Crystal record: TiNbCN (Pmma)

This crystal was derived from TaNbCN (Pmma; itself made from NbN by substitution) by replacing Ta by Ti.

How was it computed?
We optimised the atoms and lattice with plane-wave r2SCAN in our DFT code, keeping the symmetry. For comparison we relaxed it with PBEsol (our DFT code).

Computing times, on virtual CPUs of a shared AMD EPYC server
Method | k-points | One run
r2SCAN (our DFT code) | 7×12×7 | 48 s on 1 CPU
PBEsol (our DFT code) | 7×12×7 | 32 s on 1 CPU
r2SCAN+rVV10 (VASP) | 7×12×7 | not given
OFR2 (VASP) | 7×12×7 | not given
HSE06 (our DFT code) | 6×10×6 | 50 s on 4 CPUs
One run is the wall time to compute the 8-atom cell from scratch, at fixed geometry with those k-points, plus any analysis of its bands, orbitals and charges, which differs between methods.

The formation energy's elemental references include diamond-cubic C. The resistivity is only the part that phonons cause in a perfect, ordered crystal, by the Boltzmann equation with harmonic phonons and no thermal expansion. In tests, half of 74 compounds measured 1.1 to 2 times r2SCAN's value, or 1.2 to 2.1 times PBEsol's, in part from their defects. A quarter measured more, carbides often several times as much, and a few about a third less than was computed. The mean over directions is the inverse of the mean conductivity, and is near a polycrystal's value.

Where are the atoms?
The crystal is orthorhombic (Pmma). Its primitive cell in extended XYZ format, in Å:
8
Lattice="5.2315 0 0 0 3.029 0 0 0 5.2578" pbc="T T T"
C 2.616 0 0
C 0 0 0
N 2.616 1.514 2.629
N 0 1.514 2.629
Nb 3.924 1.514 4.365
Nb 1.308 1.514 0.893
Ti 1.308 0 3.479
Ti 3.924 0 1.779

What is known of its stability?
At 0 K, r2SCAN finds no imaginary vibration in a supercell of 128 atoms.

What does the calculation predict?
Property | r2SCAN | PBEsol
Formation energy (eV/atom) | −1.168 | −1.139
Volume per atom (Å³) | 10.41 | 10.21
Resistivity from phonons at 300 K (mean over directions), in μΩ cm | 33.4 | 28.5
Bulk modulus (GPa) | n/a | 304

It has no band gap in r2SCAN, and the states at the Fermi level are mainly Ti d and Nb d. It has none in HSE06 either.